Crystal record: Sn3Pb3Si4Ge2 (Cm)

This crystal was modelled from SnGe (Imm2; itself made from Ge by substitution) by replacing 66.7% of the Ge by Si in an ordered pattern, then replacing 50% of the Sn by Pb in an ordered pattern.

The geometry is from r2SCAN (our DFT code, 500 eV cutoff) under symmetry constraints. Values from the machine-learned potential MACE-MPA-0 and the hybrid HISS (our DFT code) follow a separate relaxation.

Computing times, on virtual CPUs of a shared AMD EPYC server
Method | k-points | One run
r2SCAN (our DFT code) | 5×5×4 | 3.1 min on 1 CPU
SCAN (VASP) | 5×5×4 | not given
HSE06 (our DFT code) | 5×5×4 | 2.8 min on 6 CPUs
HISS (our DFT code) | 5×5×4 | 5 min on 6 CPUs
MACE-MPA-0 | n/a | under 1 s on 1 CPU
One run is the wall time to compute the 12-atom cell from scratch, at fixed geometry with those k-points, plus any analysis of its bands, orbitals and charges, which differs between methods.

HISS is a doubly range-separated hybrid on PBE, with exact exchange only at middle range. The density of states is a broadened average over interpolated bands, and can be 20% or more from the value at the Fermi level itself.

Property | Method and value
Formation energy (eV/atom) | r2SCAN gives 0.198, MACE-MPA-0 gives 0.235
Volume per atom (Å³) | r2SCAN gives 28.83, MACE-MPA-0 gives 29.06, HISS gives 28.01
Bulk modulus (GPa) | MACE-MPA-0 gives 42
Density of states within 0.4 eV of E_F (states/eV per atom) | r2SCAN gives 0.06
Shear modulus (GPa) | MACE-MPA-0 gives 14

It has no band gap in r2SCAN. Local-orbital LDA in the program CP2K disagrees on the shear modulus, giving 37 GPa.

At 0 K, r2SCAN finds no imaginary vibration at the zone centre. In r2SCAN it is unstable against its elements.

The crystal is monoclinic (Cm). Its primitive cell in POSCAR format:
Sn3Pb3Si4Ge2
1.0
-2.1694 6.4631 3.0836
2.1694 6.4631 -3.0836
-4.3386 0 -6.1699
Ge Si Pb Sn
2 4 3 3
Direct
0.5132 0.4868 0.4781
0.0205 0.9795 0.9877
0.4585 0.2262 0.376
0.9611 0.7188 0.8869
0.7738 0.5415 0.376
0.2812 0.0389 0.8869
0.8185 0.832 0.5081
0.168 0.1815 0.5081
0.6349 0.3651 0.8629
0.3124 0.3328 0.0092
0.6672 0.6876 0.0092
0.1406 0.8594 0.361